Relaxed structures: HfNbAlC

In HfNbAlC, one C atom in 8 (next to 6 Nb) was replaced by B or N. All runs used one cell of 32 atoms, in which the atoms and the lattice relaxed.

B substituting for C (next to 6 Nb) in HfNbAlC (P-3m1), 1 in 8, relaxed in PBE (VASP):
{"group": "P-3m1", "cell": {"a": 6.4, "c": 14.194}, "sites": [["Al", "2d", "1/3", "2/3", 0.7441], ["Al", "6i", 0.167, 0.334, 0.2571], ["B", "1b", 0, 0, 0.5], ["C", "1a", 0, 0, 0], ["C", "3e", 0, 0.5, 0], ["C", "3f", 0, 0.5, 0.5], ["Hf", "2d", "1/3", "2/3", 0.0897], ["Hf", "6i", 0.1666, 0.3331, 0.91], ["Nb", "2d", "1/3", "2/3", 0.4146], ["Nb", "6i", 0.169, 0.3379, 0.5865]]}

N substituting for C (next to 6 Nb) in HfNbAlC (P-3m1), 1 in 8, relaxed in PBE (VASP):
{"group": "P-3m1", "cell": {"a": 6.381, "c": 14.154}, "sites": [["Al", "2d", "1/3", "2/3", 0.7417], ["Al", "6i", 0.1662, 0.3324, 0.2577], ["C", "1a", 0, 0, 0], ["C", "3e", 0, 0.5, 0], ["C", "3f", 0, 0.5, 0.5], ["Hf", "2d", "1/3", "2/3", 0.0905], ["Hf", "6i", 0.1667, 0.3334, 0.9097], ["N", "1b", 0, 0, 0.5], ["Nb", "2d", "1/3", "2/3", 0.4148], ["Nb", "6i", 0.1665, 0.333, 0.5846]]}
